Relaxed structures: Co2PtNi

One point defect at a time was put into Co2PtNi: Co vacancy; Pt vacancy; Co-on-Pt antisite. The perfect cell has 32 atoms. Its lattice was held, and the atoms relaxed.

A neutral Co vacancy in Co2PtNi (P4/mmm), 32-atom cell, spin-polarized, relaxed in r2SCAN:
{"group": "Fmmm", "cell": {"a": 7.458, "b": 14.378, "c": 14.378}, "sites": [["Co", "4b", 0, 0, 0.5], ["Co", "8c", 0, 0.25, 0.25], ["Co", "8h", 0, 0.2483, 0.5], ["Co", "8i", 0, 0, 0.2475], ["Co", "16m", 0, 0.1247, 0.3756], ["Co", "16m", 0, 0.1254, 0.1252], ["Ni", "16j", 0.25, 0.25, 0.1244], ["Ni", "16n", 0.2455, 0, 0.3742], ["Pt", "16k", 0.25, 0.1254, 0.25], ["Pt", "16o", 0.2455, 0.123, 0]]}

A neutral Co vacancy in Co2PtNi (P4/mmm), 32-atom cell, spin-polarized, relaxed in PBEsol:
{"group": "Fmmm", "cell": {"a": 7.314, "b": 14.321, "c": 14.321}, "sites": [["Co", "4a", 0, 0, 0], ["Co", "8c", 0, 0.25, 0.25], ["Co", "8h", 0, 0.2478, 0], ["Co", "8i", 0, 0, 0.2521], ["Co", "16m", 0, 0.1246, 0.1246], ["Co", "16m", 0, 0.1252, 0.3749], ["Ni", "16j", 0.25, 0.25, 0.1243], ["Ni", "16n", 0.2468, 0, 0.126], ["Pt", "16k", 0.25, 0.1253, 0.25], ["Pt", "16o", 0.2446, 0.1227, 0.5]]}

A neutral Pt vacancy in Co2PtNi (P4/mmm), 32-atom cell, spin-polarized, relaxed in r2SCAN:
{"group": "I4/mmm", "cell": {"a": 10.166, "c": 7.458}, "sites": [["Co", "16k", 0.1256, 0.3744, 0.25], ["Co", "16m", 0.1219, 0.1219, 0.2433], ["Ni", "8i", 0, 0.2428, 0], ["Ni", "8j", 0, 0.2488, 0.5], ["Pt", "2b", 0, 0, 0.5], ["Pt", "4c", 0, 0.5, 0], ["Pt", "8h", 0.2499, 0.2499, 0.5]]}

A neutral Pt vacancy in Co2PtNi (P4/mmm), 32-atom cell, spin-polarized, relaxed in PBEsol:
{"group": "I4/mmm", "cell": {"a": 10.127, "c": 7.314}, "sites": [["Co", "16k", 0.1249, 0.3751, 0.25], ["Co", "16m", 0.121, 0.121, 0.2424], ["Ni", "8i", 0, 0.2457, 0], ["Ni", "8j", 0, 0.2501, 0.5], ["Pt", "2b", 0, 0, 0.5], ["Pt", "4c", 0, 0.5, 0], ["Pt", "8h", 0.2497, 0.2497, 0.5]]}

A neutral Co-on-Pt antisite in Co2PtNi (P4/mmm), 32-atom cell, spin-polarized, relaxed in r2SCAN:
{"group": "I4/mmm", "cell": {"a": 10.166, "c": 7.458}, "sites": [["Co", "2a", 0, 0, 0], ["Co", "16k", 0.1251, 0.3749, 0.25], ["Co", "16m", 0.1217, 0.1217, 0.2433], ["Ni", "8i", 0, 0.2469, 0], ["Ni", "8j", 0, 0.2495, 0.5], ["Pt", "2b", 0, 0, 0.5], ["Pt", "4c", 0, 0.5, 0], ["Pt", "8h", 0.2497, 0.2497, 0.5]]}

A neutral Co-on-Pt antisite in Co2PtNi (P4/mmm), 32-atom cell, spin-polarized, relaxed in PBEsol:
{"group": "I4/mmm", "cell": {"a": 10.127, "c": 7.314}, "sites": [["Co", "2a", 0, 0, 0], ["Co", "16k", 0.1249, 0.3751, 0.25], ["Co", "16m", 0.122, 0.122, 0.2438], ["Ni", "8i", 0, 0.2465, 0], ["Ni", "8j", 0, 0.2499, 0.5], ["Pt", "2b", 0, 0, 0.5], ["Pt", "4c", 0, 0.5, 0], ["Pt", "8h", 0.2495, 0.2495, 0.5]]}
